Relaxed structures: TiNb4VN6

Hydrostatic pressure was applied to TiNb4VN6. The atoms and the lattice relaxed at each pressure.

TiNb4VN6 (Pmm2), unstable to distortion according to a learned potential, relaxed in PBEsol (Quantum ESPRESSO):
{"group": "Pmm2", "cell": {"a": 3.03, "b": 4.318, "c": 9.178}, "sites": [["N", "1a", 0, 0, 0.3215], ["N", "1a", 0, 0, 0.6797], ["N", "1a", 0, 0, 0.9994], ["N", "1d", 0.5, 0.5, 0.1643], ["N", "1d", 0.5, 0.5, 0.5014], ["N", "1d", 0.5, 0.5, 0.8305], ["Nb", "1b", 0, 0.5, 0.3334], ["Nb", "1b", 0, 0.5, 0.6688], ["Nb", "1b", 0, 0.5, 0.9952], ["Nb", "1c", 0.5, 0, 0.499], ["Ti", "1c", 0.5, 0, 0.1603], ["V", "1c", 0.5, 0, 0.8465]]}

TiNb4VN6 (Pmm2), at 4 GPa, relaxed in r2SCAN (VASP):
{"group": "Pmm2", "cell": {"a": 3.039, "b": 4.33, "c": 9.228}, "sites": [["N", "1a", 0, 0, 0.0009], ["N", "1a", 0, 0, 0.3186], ["N", "1a", 0, 0, 0.6788], ["N", "1d", 0.5, 0.5, 0.1646], ["N", "1d", 0.5, 0.5, 0.504], ["N", "1d", 0.5, 0.5, 0.8296], ["Nb", "1b", 0, 0.5, 0.3365], ["Nb", "1b", 0, 0.5, 0.6697], ["Nb", "1b", 0, 0.5, 0.9935], ["Nb", "1c", 0.5, 0, 0.4963], ["Ti", "1c", 0.5, 0, 0.1597], ["V", "1c", 0.5, 0, 0.848]]}

TiNb4VN6 (Pmm2), at 4 GPa, relaxed in PBEsol (Quantum ESPRESSO):
{"group": "Pmm2", "cell": {"a": 3.018, "b": 4.302, "c": 9.14}, "sites": [["N", "1a", 0, 0, 0.3215], ["N", "1a", 0, 0, 0.6801], ["N", "1a", 0, 0, 0.9993], ["N", "1d", 0.5, 0.5, 0.1644], ["N", "1d", 0.5, 0.5, 0.5012], ["N", "1d", 0.5, 0.5, 0.8306], ["Nb", "1b", 0, 0.5, 0.3332], ["Nb", "1b", 0, 0.5, 0.6687], ["Nb", "1b", 0, 0.5, 0.9954], ["Nb", "1c", 0.5, 0, 0.4992], ["Ti", "1c", 0.5, 0, 0.1603], ["V", "1c", 0.5, 0, 0.8461]]}

TiNb4VN6 (Pmm2), at 8 GPa, relaxed in r2SCAN (VASP):
{"group": "Pmm2", "cell": {"a": 3.027, "b": 4.314, "c": 9.19}, "sites": [["N", "1a", 0, 0, 0.0009], ["N", "1a", 0, 0, 0.3188], ["N", "1a", 0, 0, 0.6792], ["N", "1d", 0.5, 0.5, 0.1646], ["N", "1d", 0.5, 0.5, 0.5036], ["N", "1d", 0.5, 0.5, 0.8297], ["Nb", "1b", 0, 0.5, 0.336], ["Nb", "1b", 0, 0.5, 0.6694], ["Nb", "1b", 0, 0.5, 0.9938], ["Nb", "1c", 0.5, 0, 0.4968], ["Ti", "1c", 0.5, 0, 0.1597], ["V", "1c", 0.5, 0, 0.8475]]}

TiNb4VN6 (Pmm2), at 8 GPa, relaxed in PBEsol (Quantum ESPRESSO):
{"group": "Pmm2", "cell": {"a": 3.007, "b": 4.285, "c": 9.105}, "sites": [["N", "1a", 0, 0, 0.3216], ["N", "1a", 0, 0, 0.6804], ["N", "1a", 0, 0, 0.9993], ["N", "1d", 0.5, 0.5, 0.1644], ["N", "1d", 0.5, 0.5, 0.5011], ["N", "1d", 0.5, 0.5, 0.8307], ["Nb", "1b", 0, 0.5, 0.333], ["Nb", "1b", 0, 0.5, 0.6685], ["Nb", "1b", 0, 0.5, 0.9955], ["Nb", "1c", 0.5, 0, 0.4994], ["Ti", "1c", 0.5, 0, 0.1603], ["V", "1c", 0.5, 0, 0.8458]]}

TiNb4VN6 (Pmm2), at 12 GPa, relaxed in r2SCAN (VASP):
{"group": "Pmm2", "cell": {"a": 3.016, "b": 4.298, "c": 9.154}, "sites": [["N", "1a", 0, 0, 0.0007], ["N", "1a", 0, 0, 0.319], ["N", "1a", 0, 0, 0.6796], ["N", "1d", 0.5, 0.5, 0.1646], ["N", "1d", 0.5, 0.5, 0.5032], ["N", "1d", 0.5, 0.5, 0.8298], ["Nb", "1b", 0, 0.5, 0.3356], ["Nb", "1b", 0, 0.5, 0.6692], ["Nb", "1b", 0, 0.5, 0.994], ["Nb", "1c", 0.5, 0, 0.4973], ["Ti", "1c", 0.5, 0, 0.1598], ["V", "1c", 0.5, 0, 0.8471]]}

TiNb4VN6 (Pmm2), at 12 GPa, relaxed in PBEsol (Quantum ESPRESSO):
{"group": "Pmm2", "cell": {"a": 2.996, "b": 4.27, "c": 9.072}, "sites": [["N", "1a", 0, 0, 0.3216], ["N", "1a", 0, 0, 0.6807], ["N", "1a", 0, 0, 0.9993], ["N", "1d", 0.5, 0.5, 0.1644], ["N", "1d", 0.5, 0.5, 0.501], ["N", "1d", 0.5, 0.5, 0.8307], ["Nb", "1b", 0, 0.5, 0.3329], ["Nb", "1b", 0, 0.5, 0.6684], ["Nb", "1b", 0, 0.5, 0.9956], ["Nb", "1c", 0.5, 0, 0.4996], ["Ti", "1c", 0.5, 0, 0.1603], ["V", "1c", 0.5, 0, 0.8456]]}
